Computed properties of GeSi3C3Sn (C2)

The starting structure is that of SiC (F-43m), with 1/4 of the Si replaced by Sn and 1/4 of the C replaced by Ge in one ordered arrangement.

PBEsol: plane-wave DFT (GPAW), gave the structure
PBEsol0: hybrid DFT (VASP), at the PBEsol geometry
PET-OMAD-S: machine-learned potential, relaxed for itself

Computing times, on virtual CPUs of a shared server
Method | k-points | One run
PBEsol (GPAW) | 6×6×3 | 3 min on 6 CPUs
SCAN (VASP) | 6×6×3 | not given
PBEsol0 (VASP) | 3×3×2 | not given
PET-OMAD-S | n/a | under 1 s on 1 CPU
One run is the wall time to compute the 16-atom cell from scratch, at fixed geometry with those k-points, plus any analysis of its bands, orbitals and charges, which differs between methods.

The PBEsol0 k-mesh misses a band edge, which was reached by a step of 0.14 eV along the PBEsol bands. The formation energy's elemental references include diamond-cubic C. A review of the runs doubts the band gap, as the k-points may have missed a band edge, or a crossing of bands.

Band gap (eV): PBEsol gives 0.20, PBEsol0 gives 1.53
Formation energy (eV/atom): PBEsol gives 0.267, PET-OMAD-S gives 0.241
Volume per atom (Å³): PBEsol gives 13.81, PET-OMAD-S gives 13.76
Bulk modulus (GPa): PET-OMAD-S gives 146

The tight-binding model GFN1-xTB has no result, as it failed a test of convergence.

At 0 K, PET-OMAD-S finds no imaginary vibration in a supercell of 64 atoms. In PBEsol it is unstable against its elements.

The crystal is monoclinic, C2 (No. 5), with a = 10.627 Å, b = 4.789 Å, c = 9.584 Å, β = 115.0°. Its sites are C 2a (0, 0.064, 0), 4c (0.2637, 0.018, 0.406), 4c (0.0062, 0.477, 0.281), 2b (0, 0.993, 1/2); Si 4c (0.1312, 0.241, 0.447), 4c (0.0924, 0.273, 0.906), 4c (0.3907, 0.211, 0.346); Ge 4c (0.2619, 0.462, 0.126); Sn 4c (0.1214, 0.790, 0.203). Sn has 3 C at 2.19 to 2.25 and 1 Ge at 2.49 Å.